Relaxed structures: Ta2NbCN2

In Ta2NbCN2, every Nb atom was replaced by V, Ru or W. Each began in the structure of Ta2NbCN2, and the atoms and the lattice relaxed within its symmetry.

Ta2NbCN2 (Pm), relaxed in AM05 (VASP):
{"group": "Pm", "cell": {"a": 5.178, "b": 2.915, "c": 5.256, "beta": 119.4}, "sites": [["C", "1a", 0.3926, 0, 0.0027], ["N", "1a", 0.6153, 0, 0.608], ["N", "1a", 0.9984, 0, 0.3886], ["Nb", "1b", 0.335, 0.5, 0.6685], ["Ta", "1a", 0.9917, 0, 0.9999], ["Ta", "1b", 0.667, 0.5, 0.3323]]}

Ta2NbCN2 (Pm), relaxed in MS-PBEl (VASP):
{"group": "Pm", "cell": {"a": 5.202, "b": 2.924, "c": 5.282, "beta": 119.43}, "sites": [["C", "1a", 0.3917, 0, 0.0014], ["N", "1a", 0.0004, 0, 0.3891], ["N", "1a", 0.6144, 0, 0.609], ["Nb", "1b", 0.3353, 0.5, 0.669], ["Ta", "1a", 0.9916, 0, 0.9999], ["Ta", "1b", 0.6666, 0.5, 0.3315]]}

Ta2NbCN2 (Pm), relaxed in r2SCAN+SOC (our DFT code):
{"group": "Pm", "cell": {"a": 5.202, "b": 2.925, "c": 5.279, "beta": 119.42}, "sites": [["C", "1a", 0.3908, 0, 0.002], ["N", "1a", 0.6157, 0, 0.6094], ["N", "1a", 0.9997, 0, 0.3882], ["Nb", "1b", 0.3354, 0.5, 0.669], ["Ta", "1a", 0.9916, 0, 0.9999], ["Ta", "1b", 0.6668, 0.5, 0.3316]]}

Ta2NbCN2 (Pm), relaxed in HSE06 (our DFT code):
{"group": "Pm", "cell": {"a": 5.18, "b": 2.917, "c": 5.259, "beta": 119.44}, "sites": [["C", "1a", 0.3911, 0, 0.0007], ["N", "1a", 0.0006, 0, 0.3896], ["N", "1a", 0.6143, 0, 0.609], ["Nb", "1b", 0.3354, 0.5, 0.6688], ["Ta", "1a", 0.9917, 0, 0.0001], ["Ta", "1b", 0.6668, 0.5, 0.3317]]}

Ta2NbCN2 (Pm), relaxed in HSE03+SOC (our DFT code):
{"group": "Pm", "cell": {"a": 5.181, "b": 2.917, "c": 5.261, "beta": 119.43}, "sites": [["C", "1a", 0.3912, 0, 0.0008], ["N", "1a", 0.0005, 0, 0.3896], ["N", "1a", 0.6145, 0, 0.609], ["Nb", "1b", 0.3354, 0.5, 0.6688], ["Ta", "1a", 0.9916, 0, 0.0001], ["Ta", "1b", 0.6668, 0.5, 0.3317]]}

Ta2VCN2 (Pm), relaxed in MS-PBEl (VASP):
{"group": "Pm", "cell": {"a": 5.095, "b": 2.847, "c": 5.18, "beta": 119.38}, "sites": [["C", "1a", 0.3928, 0, 0.9892], ["N", "1a", 0.0108, 0, 0.3993], ["N", "1a", 0.6029, 0, 0.6083], ["Ta", "1a", 0.9908, 0, 0.9992], ["Ta", "1b", 0.6681, 0.5, 0.3339], ["V", "1b", 0.3346, 0.5, 0.67]]}

Ta2VCN2 (Pm), relaxed in r2SCAN+SOC (our DFT code):
{"group": "Pm", "cell": {"a": 5.088, "b": 2.843, "c": 5.168, "beta": 119.35}, "sites": [["C", "1a", 0.3918, 0, 0.9891], ["N", "1a", 0.0104, 0, 0.399], ["N", "1a", 0.6036, 0, 0.6085], ["Ta", "1a", 0.9906, 0, 0.999], ["Ta", "1b", 0.668, 0.5, 0.3338], ["V", "1b", 0.3356, 0.5, 0.6705]]}

Ta2VCN2 (Pm), relaxed in HSE06 (our DFT code):
{"group": "Pm", "cell": {"a": 5.062, "b": 2.834, "c": 5.144, "beta": 119.36}, "sites": [["C", "1a", 0.3921, 0, 0.9867], ["N", "1a", 0.0114, 0, 0.4006], ["N", "1a", 0.6021, 0, 0.6086], ["Ta", "1a", 0.9907, 0, 0.9996], ["Ta", "1b", 0.6681, 0.5, 0.3343], ["V", "1b", 0.3356, 0.5, 0.6703]]}

Ta2VCN2 (Pm), relaxed in HSE03+SOC (our DFT code):
{"group": "Pm", "cell": {"a": 5.064, "b": 2.835, "c": 5.147, "beta": 119.35}, "sites": [["C", "1a", 0.3923, 0, 0.9869], ["N", "1a", 0.0112, 0, 0.4005], ["N", "1a", 0.6022, 0, 0.6085], ["Ta", "1a", 0.9907, 0, 0.9996], ["Ta", "1b", 0.6681, 0.5, 0.3342], ["V", "1b", 0.3356, 0.5, 0.6703]]}

Ta2RuCN2 (Pm), unstable to distortion according to a learned potential, relaxed in MS-PBEl (VASP):
{"group": "Pm", "cell": {"a": 5.005, "b": 2.924, "c": 5.268, "beta": 117.08}, "sites": [["C", "1a", 0.3967, 0, 0.996], ["N", "1a", 0.6193, 0, 0.6046], ["N", "1a", 0.991, 0, 0.3727], ["Ru", "1b", 0.3495, 0.5, 0.7104], ["Ta", "1a", 0.9775, 0, 0.9848], ["Ta", "1b", 0.666, 0.5, 0.3315]]}

Ta2RuCN2 (Pm), unstable to distortion according to a learned potential, relaxed in r2SCAN+SOC (our DFT code):
{"group": "Pm", "cell": {"a": 5.031, "b": 2.922, "c": 5.259, "beta": 117.2}, "sites": [["C", "1a", 0.3941, 0, 0.9954], ["N", "1a", 0.6231, 0, 0.6052], ["N", "1a", 0.9879, 0, 0.3697], ["Ru", "1b", 0.3491, 0.5, 0.7122], ["Ta", "1a", 0.9787, 0, 0.9851], ["Ta", "1b", 0.6671, 0.5, 0.3324]]}

Ta2RuCN2 (Pm), unstable to distortion according to a learned potential, relaxed in HSE06 (our DFT code):
{"group": "Pm", "cell": {"a": 4.951, "b": 2.926, "c": 5.225, "beta": 116.98}, "sites": [["C", "1a", 0.3984, 0, 0.9925], ["N", "1a", 0.6169, 0, 0.6046], ["N", "1a", 0.992, 0, 0.3758], ["Ru", "1b", 0.3487, 0.5, 0.7094], ["Ta", "1a", 0.9784, 0, 0.9847], ["Ta", "1b", 0.6656, 0.5, 0.333]]}

Ta2RuCN2 (Pm), unstable to distortion according to a learned potential, relaxed in HSE03+SOC (our DFT code):
{"group": "Pm", "cell": {"a": 4.963, "b": 2.926, "c": 5.227, "beta": 116.96}, "sites": [["C", "1a", 0.3978, 0, 0.993], ["N", "1a", 0.618, 0, 0.6047], ["N", "1a", 0.9913, 0, 0.3744], ["Ru", "1b", 0.349, 0.5, 0.7103], ["Ta", "1a", 0.9782, 0, 0.9846], ["Ta", "1b", 0.6658, 0.5, 0.333]]}

Ta2WCN2 (Pm), relaxed in AM05 (VASP):
{"group": "Pm", "cell": {"a": 5.127, "b": 2.87, "c": 5.2, "beta": 119.46}, "sites": [["C", "1a", 0.3932, 0, 0.9934], ["N", "1a", 0.0063, 0, 0.3959], ["N", "1a", 0.6067, 0, 0.6087], ["Ta", "1a", 0.9936, 0, 0.9997], ["Ta", "1b", 0.6654, 0.5, 0.3317], ["W", "1b", 0.3349, 0.5, 0.6707]]}

Ta2WCN2 (Pm), relaxed in MS-PBEl (VASP):
{"group": "Pm", "cell": {"a": 5.166, "b": 2.887, "c": 5.233, "beta": 119.49}, "sites": [["C", "1a", 0.3918, 0, 0.9937], ["N", "1a", 0.0057, 0, 0.3941], ["N", "1a", 0.6086, 0, 0.6099], ["Ta", "1a", 0.9939, 0, 0.9997], ["Ta", "1b", 0.6648, 0.5, 0.3309], ["W", "1b", 0.3352, 0.5, 0.6716]]}

Ta2WCN2 (Pm), relaxed in r2SCAN+SOC (our DFT code):
{"group": "Pm", "cell": {"a": 5.16, "b": 2.886, "c": 5.226, "beta": 119.49}, "sites": [["C", "1a", 0.3912, 0, 0.9934], ["N", "1a", 0.0058, 0, 0.394], ["N", "1a", 0.6089, 0, 0.6102], ["Ta", "1a", 0.9941, 0, 0.9998], ["Ta", "1b", 0.665, 0.5, 0.3314], ["W", "1b", 0.335, 0.5, 0.6713]]}

Ta2WCN2 (Pm), relaxed in HSE06 (our DFT code):
{"group": "Pm", "cell": {"a": 5.14, "b": 2.878, "c": 5.207, "beta": 119.52}, "sites": [["C", "1a", 0.3922, 0, 0.9927], ["N", "1a", 0.0065, 0, 0.3956], ["N", "1a", 0.607, 0, 0.6092], ["Ta", "1a", 0.9942, 0, 0.9998], ["Ta", "1b", 0.6653, 0.5, 0.332], ["W", "1b", 0.3348, 0.5, 0.6707]]}

Ta2WCN2 (Pm), relaxed in HSE03+SOC (our DFT code):
{"group": "Pm", "cell": {"a": 5.14, "b": 2.878, "c": 5.21, "beta": 119.5}, "sites": [["C", "1a", 0.3922, 0, 0.9929], ["N", "1a", 0.0065, 0, 0.3953], ["N", "1a", 0.6073, 0, 0.6093], ["Ta", "1a", 0.9939, 0, 0.9996], ["Ta", "1b", 0.6653, 0.5, 0.3319], ["W", "1b", 0.3348, 0.5, 0.6709]]}

Ta2WCN2 (Pm), held on the lattice of Ta2NbCN2, relaxed in r2SCAN (our DFT code):
{"group": "Pm", "cell": {"a": 5.203, "b": 2.926, "c": 5.28, "beta": 119.42}, "sites": [["C", "1a", 0.3903, 0, 0.993], ["N", "1a", 0.0058, 0, 0.3928], ["N", "1a", 0.6101, 0, 0.6113], ["Ta", "1a", 0.9936, 0, 0.9997], ["Ta", "1b", 0.665, 0.5, 0.3313], ["W", "1b", 0.3353, 0.5, 0.6718]]}

Ta2WCN2 (Pm), held on the lattice of Ta2NbCN2, relaxed in PBEsol (our DFT code):
{"group": "Pm", "cell": {"a": 5.172, "b": 2.91, "c": 5.253, "beta": 119.42}, "sites": [["C", "1a", 0.3921, 0, 0.9929], ["N", "1a", 0.0063, 0, 0.3947], ["N", "1a", 0.608, 0, 0.61], ["Ta", "1a", 0.9933, 0, 0.9998], ["Ta", "1b", 0.6651, 0.5, 0.3315], ["W", "1b", 0.3351, 0.5, 0.6712]]}

Ta2WCN2 (Pm), held on the lattice of Ta2NbCN2, relaxed in MS-PBEl (VASP):
{"group": "Pm", "cell": {"a": 5.202, "b": 2.924, "c": 5.282, "beta": 119.42}, "sites": [["C", "1a", 0.391, 0, 0.9935], ["N", "1a", 0.0056, 0, 0.3929], ["N", "1a", 0.6099, 0, 0.6111], ["Ta", "1a", 0.9934, 0, 0.9997], ["Ta", "1b", 0.6646, 0.5, 0.3307], ["W", "1b", 0.3356, 0.5, 0.6722]]}

Ta2WCN2 (Pm), held on the lattice of Ta2NbCN2, relaxed in r2SCAN+SOC (our DFT code):
{"group": "Pm", "cell": {"a": 5.202, "b": 2.925, "c": 5.279, "beta": 119.42}, "sites": [["C", "1a", 0.3901, 0, 0.9932], ["N", "1a", 0.0056, 0, 0.3925], ["N", "1a", 0.6104, 0, 0.6114], ["Ta", "1a", 0.9936, 0, 0.9998], ["Ta", "1b", 0.6649, 0.5, 0.3312], ["W", "1b", 0.3353, 0.5, 0.6719]]}

Ta2WCN2 (Pm), held on the lattice of Ta2NbCN2, relaxed in HSE06 (our DFT code):
{"group": "Pm", "cell": {"a": 5.18, "b": 2.916, "c": 5.259, "beta": 119.44}, "sites": [["C", "1a", 0.3911, 0, 0.9925], ["N", "1a", 0.0065, 0, 0.3944], ["N", "1a", 0.6086, 0, 0.6104], ["Ta", "1a", 0.9937, 0, 0.9997], ["Ta", "1b", 0.6651, 0.5, 0.3317], ["W", "1b", 0.3351, 0.5, 0.6713]]}

Ta2WCN2 (Pm), held on the lattice of Ta2NbCN2, relaxed in HSE03+SOC (our DFT code):
{"group": "Pm", "cell": {"a": 5.181, "b": 2.917, "c": 5.261, "beta": 119.43}, "sites": [["C", "1a", 0.391, 0, 0.9928], ["N", "1a", 0.0064, 0, 0.394], ["N", "1a", 0.6088, 0, 0.6105], ["Ta", "1a", 0.9934, 0, 0.9996], ["Ta", "1b", 0.6652, 0.5, 0.3315], ["W", "1b", 0.3351, 0.5, 0.6716]]}
